Tetragonal ScNb2Ru3 from first principles

ScNb2Ru3 was modelled from YNb2Ru3 (P4/mmm) by replacing Y by Sc.

We optimised the atoms and lattice with plane-wave PBEsol in our DFT code, keeping the symmetry. For comparison we relaxed it with the machine-learned potential PET-OMat-S.

Computing times, on virtual CPUs of a shared AMD EPYC server
Method | k-points | One run
PBEsol (our DFT code) | 11×11×4 | 18 s on 1 CPU
r2SCAN (our DFT code) | 11×11×4 | 33 s on 1 CPU
OFR2 (VASP) | 11×11×4 | not given
HSE06 (our DFT code) | 9×9×3 | 54 s on 2 CPUs
PET-OMat-S | n/a | under 1 s on 1 CPU
One run is the wall time to compute the 6-atom cell from scratch, at fixed geometry with those k-points, plus any analysis of its bands, orbitals and charges, which differs between methods.

The plasma energy is the unscreened one, from the bands' slopes on the Fermi surface, which was sampled on a fine grid of its own, and not on the k-mesh. It is not the plasmon's energy, which is shifted by transitions between bands. Among metals that have been measured, Drude fits to optical data mostly come within 10% of such values for simple and noble metals. They are up to about 40% lower for transition metals and their compounds, and lower still for strongly correlated ones. The mean over directions is a root mean square, and can be far from the value in any one direction: here the values in the basal plane and along c differ by a factor of up to 1.7. The product ρλ of resistivity and mean free path follows from the Fermi surface alone, which was sampled on a fine grid of its own, and not on the k-mesh. It assumes one mean free path λ for all electrons, and gives neither ρ nor λ by itself. The smaller it is, the less resistivity a thin film's or wire's surfaces add. As a guide to real films it is rough: among metals that have been measured, fits to resistivity against thickness match it for some, and are larger for most, at times tenfold. The mean over directions is a harmonic one, and can be far from the value in any one direction: here the values in the basal plane and along c differ by a factor of up to 2.9.

The crystal is tetragonal (P4/mmm). Its primitive cell in JSON:
{"lattice_angstrom": [[3.1455, 0.0, 0.0], [0.0, 3.1455, 0.0], [0.0, 0.0, 9.464]], "species": ["Sc", "Nb", "Nb", "Ru", "Ru", "Ru"], "fractional": [[0.0, 0.0, 0.0], [0.0, 0.0, 0.3332], [0.0, 0.0, 0.6668], [0.5, 0.5, 0.5], [0.5, 0.5, 0.1745], [0.5, 0.5, 0.8255]]}

Method | Formation energy (eV/atom) | Volume per atom (Å³) | Drude plasma energy (mean over directions), in eV | Resistivity times mean free path, ρλ (mean over directions), in 10⁻¹⁶ Ω m²
PBEsol | −0.399 | 15.61 | 3.93 | 12.9
PET-OMat-S | −0.381 | 16.27 | n/a | n/a

It has no band gap in PBEsol, and the states at the Fermi level are mainly Ru d and Nb d. It has none in HSE06 either.

At 0 K, PBEsol in the program VASP finds no imaginary vibration at the zone centre.